Tetragonal SrFe2B2O6 from first principles

The starting structure is that of SrCu2B2O6 (I4cm), with Cu replaced by Fe.

VASP relaxed the atoms and the lattice in PBE+U, with PBE PAW potentials (B, O, Fe_pv, Sr_sv), a 520 eV cutoff, Gaussian smearing of 0.05 eV, U = 5.3 eV on Fe d and 4×4×4 k-points along the computed cell's own vectors. r2SCAN was run once at that geometry, with no U, from the same starting spins. The spins are collinear and spin–orbit coupling is left out, so no moment has an orbital part. An atom's moment is the part within a sphere round it, so the atoms' moments needn't add up to the cell's. In a test, such moments on V to Ni lay typically 0.2 to 0.4 μB from measured ordered moments. In a test, a search of spin orders like the one below ended with antiparallel spins for three in four known antiferromagnets, and with parallel ones for seven in eight ferromagnets.

Computing times, on virtual CPUs of a shared server
Method | k-points | Work | Runs | Total CPU time
PBE+U (VASP) | 4×4×4 | 1 cell of 22 atoms, relaxed | 8 | 2.6 h
r2SCAN (VASP) | 4×4×4 | 1 cell of 22 atoms, fixed geometry | 1 | 30 min
A total includes any relaxation, mostly from another method's geometry, and further runs for band edges, spin states, other properties or references, whose cells and meshes can differ.

A machine-learned potential finds that the relaxed structure, once disturbed, distorts and gains about 9 meV per atom or more. The PBE+U formation energy is against the pure elements, each relaxed by the same method but with no U on Fe. It includes the fitted corrections of Wang et al. (2021) that the Materials Project uses: −0.687 eV for each O and −2.256 eV for each Fe. In a test on known compounds, such values lay typically 0.05 eV per atom from measured enthalpies, and over 0.18 in one case of ten. It doesn't show whether the crystal is stable against other compounds.

Property | Method and value
Net spin moment of the 22-atom cell | PBE+U gives 0.00 μB, r2SCAN gives 0.00 μB
Formation energy | PBE+U gives −2.477 eV/atom
Volume | PBE+U gives 13.47 Å³ per atom

In PBE+U the state given has antiparallel spins that cancel, and a gap at the computed k-points. Its spins started with sizes of 5 μB on Fe. The crystal was first relaxed from a start with parallel spins, and two other patterns of signs were then tried at that geometry. The lower lay 4 meV per atom of Fe below the first state, so it was relaxed in its turn and is the one given. The first had parallel spins, with a net moment of 16.00 μB for this cell. So small a difference leaves the true order open. The relaxation kept the symmetry of the atoms and their starting spins. Any distortions of under 0.02 Å were then averaged out. The crystal started in the space group I4cm and ended in I4/mcm. That change may belong to this one state at 0 K, and need not be seen in a sample.

The crystal is tetragonal (I4/mcm). Its 22-atom cell in fractional coordinates:
a, b, c = 7.424, 7.424, 7.424 Å; α, β, γ = 102.15°, 102.15°, 125.38°
B 0.4553 0.9553 0.9073
B 0.048 0.548 0.0927
B 0.548 0.4553 0.5
B 0.9553 0.048 0.5
O 0.8509 0.1524 0.5
O 0.6524 0.3509 0.5
O 0.1524 0.6524 0.3015
O 0.3509 0.8509 0.6985
O 0.4208 0.1009 0.0184
O 0.0825 0.4024 0.9816
O 0.5825 0.6009 0.6801
O 0.9208 0.9024 0.3199
O 0.1009 0.0825 0.6801
O 0.4024 0.4208 0.3199
O 0.6009 0.9208 0.0184
O 0.9024 0.5825 0.9816
Fe 0.6366 0.1366 0.2699
Fe 0.8667 0.3667 0.7301
Fe 0.3667 0.6366 0.5
Fe 0.1366 0.8667 0.5
Sr 0.0016 0.0016 0
Sr 0.5016 0.5016 0

Spin moments in μB, in the same order of atoms:
PBE+U: −0.01 −0.01 0.01 0.01 0.06 0.06 −0.06 −0.06 0.04 0.04 −0.04 −0.04 −0.04 −0.04 0.04 0.04 3.74 3.74 −3.74 −3.74 0.00 0.00
r2SCAN: −0.01 −0.01 0.01 0.01 0.11 0.11 −0.11 −0.11 0.07 0.07 −0.07 −0.07 −0.07 −0.07 0.07 0.07 3.66 3.66 −3.66 −3.66 0.00 0.00